Crystal record: Ni2Ge2O7 (C2/m)

The starting structure is that of Sc2Si2O7 (C2/m), with Sc replaced by Ni, and Si replaced by Ge.

Method
VASP relaxed the atoms and the lattice in PBE+U, with PBE PAW potentials (O, Ni_pv, Ge_d), a 520 eV cutoff, Gaussian smearing of 0.05 eV, U = 6.2 eV on Ni d and 5×5×5 k-points along the computed cell's own vectors. r2SCAN was run once at that geometry, with no U, from the same starting spins. The spins are collinear and spin–orbit coupling is left out, so no moment has an orbital part. An atom's moment is the part within a sphere round it, so the atoms' moments needn't add up to the cell's. In a test, such moments on V to Ni lay typically 0.2 to 0.4 μB from measured ordered moments. In a test, a search of spin orders like the one below ended with antiparallel spins for three in four known antiferromagnets, and with parallel ones for seven in eight ferromagnets.

Computing times, on virtual CPUs of a shared server
Method | k-points | Work | Runs | Total CPU time
PBE+U (VASP) | 5×5×5 | 1 cell of 11 atoms, relaxed | 16 | 5.3 h
r2SCAN (VASP) | 5×5×5 | 1 cell of 11 atoms, fixed geometry | 1 | 20 min
A total includes any relaxation, mostly from another method's geometry, and further runs for band edges, spin states, other properties or references, whose cells and meshes can differ.

In a metal, r2SCAN tends to overstate moments. The PBE+U formation energy is against the pure elements, each relaxed by the same method but with no U on Ni. It includes the fitted corrections of Wang et al. (2021) that the Materials Project uses: −0.687 eV for each O and −2.541 eV for each Ni. In a test on known compounds, such values lay typically 0.05 eV per atom from measured enthalpies, and over 0.18 in one case of ten. It doesn't show whether the crystal is stable against other compounds.

Structure
The crystal is monoclinic, C2/m (No. 12), with a = 6.051 Å, b = 8.741 Å, c = 4.952 Å, β = 98.0°. These and the sites are of the conventional cell, and the computed one has 11 atoms.

Element | Site | Position | Spin moment in PBE+U (μB) | Spin moment in r2SCAN (μB)
O | 8j | 0.2429, 0.1782, 0.2063 | −0.17 | −0.06
O | 2c | 0, 0, 1/2 | −0.15 | −0.07
O | 4i | 0.5752, 0, 0.2676 | −0.08 | 0.01
Ni | 4g | 0, 0.3139, 0 | 1.55 | 1.14
Ge | 4i | 0.2607, 0, 0.3880 | 0.02 | 0.02

Results
Net spin moment of the 11-atom cell: PBE+U gives 2.00 μB, r2SCAN gives 2.00 μB
Formation energy: PBE+U gives −1.469 eV/atom
Volume: PBE+U gives 11.79 Å³ per atom

In PBE+U the state given has parallel spins, and no gap or one of under 0.1 eV. Its spins started with sizes of 3 μB on Ni. The crystal was first relaxed from a start with parallel spins, and two other patterns of signs were then tried at that geometry. The first state is the one given. The nearest other had antiparallel spins that cancel, and lay 13 meV per atom of Ni above it. An order that wasn't tried may lie lower. The relaxation kept the symmetry of the atoms and their starting spins. Any distortions of under 0.02 Å were then averaged out.